Crystal record: DyFePb (Pnma)

The starting structure is that of EuRhIn (P21/m), with Eu replaced by Dy, Rh replaced by Fe, and In replaced by Pb.

VASP relaxed the atoms and the lattice in PBE, with PBE PAW potentials (Fe_pv, Dy_3, Pb_d), a 520 eV cutoff, Gaussian smearing of 0.1 eV and 4×6×4 k-points along the computed cell's own vectors. The spins are collinear and spin–orbit coupling is left out, so no moment has an orbital part. An atom's moment is the part within a sphere round it, so the atoms' moments needn't add up to the cell's. In a test, such moments on V to Ni lay typically 0.2 to 0.4 μB from measured ordered moments. In a test, a search of spin orders like the one below ended with antiparallel spins for three in four known antiferromagnets, and with parallel ones for seven in eight ferromagnets.

Computing times, on virtual CPUs of a shared server
Method | k-points | Work | Runs | Total CPU time
PBE (VASP) | 4×6×4 | 1 cell of 12 atoms, relaxed | 11 | 12 h
A total includes any relaxation, mostly from another method's geometry, and further runs for band edges, spin states, other properties or references, whose cells and meshes can differ.

The 4f electrons of Dy are frozen in the core, as in Dy³⁺, so no computed moment includes theirs. By Hund's rules the free ion has 10 μB, from spin and orbit together, and a crystal's field can lower that. The PBE formation energy is against the pure elements, each relaxed by the same method, and has no fitted corrections. In a test on known compounds, such values lay typically 0.05 eV per atom from measured enthalpies, and over 0.18 in one case of ten. It doesn't show whether the crystal is stable against other compounds.

Property | Method and value
Net spin moment of the 12-atom cell, without the 4f electrons of Dy | PBE gives 0.00 μB
Formation energy | PBE gives −0.072 eV/atom
Volume | PBE gives 22.48 Å³ per atom

In PBE the state given has antiparallel spins that cancel, and no gap or one of under 0.1 eV. Its spins started with sizes of 3 μB on Fe. The crystal was first relaxed from a start with parallel spins, and two other patterns of signs were then tried at that geometry. The lower lay 46 meV per atom of Fe below the first state, so it was relaxed in its turn and is the one given. The first had parallel spins, with a net moment of 8.87 μB for this cell. An order that wasn't tried may lie lower. The relaxation kept the symmetry of the atoms and their starting spins. Any distortions of under 0.02 Å were then averaged out.

The crystal is orthorhombic (Pnma). Its 12-atom cell in extended XYZ format, in Å:
12
Lattice="7.3807 0 0 0 4.6774 0 0 0 7.8135" pbc="T T T"
Fe 2.511 3.508 7.269
Fe 6.202 3.508 4.452
Fe 4.869 1.169 0.545
Fe 1.179 1.169 3.362
Dy 0.093 3.508 1.684
Dy 3.783 3.508 2.222
Dy 7.288 1.169 6.129
Dy 3.598 1.169 5.591
Pb 1.609 3.508 4.674
Pb 5.299 3.508 7.046
Pb 5.772 1.169 3.139
Pb 2.082 1.169 0.768

Spin moments in μB, without the 4f electrons of Dy, in the same order of atoms:
PBE: 2.36 2.36 −2.36 −2.36 0.06 0.06 −0.06 −0.06 0.00 0.00 0.00 0.00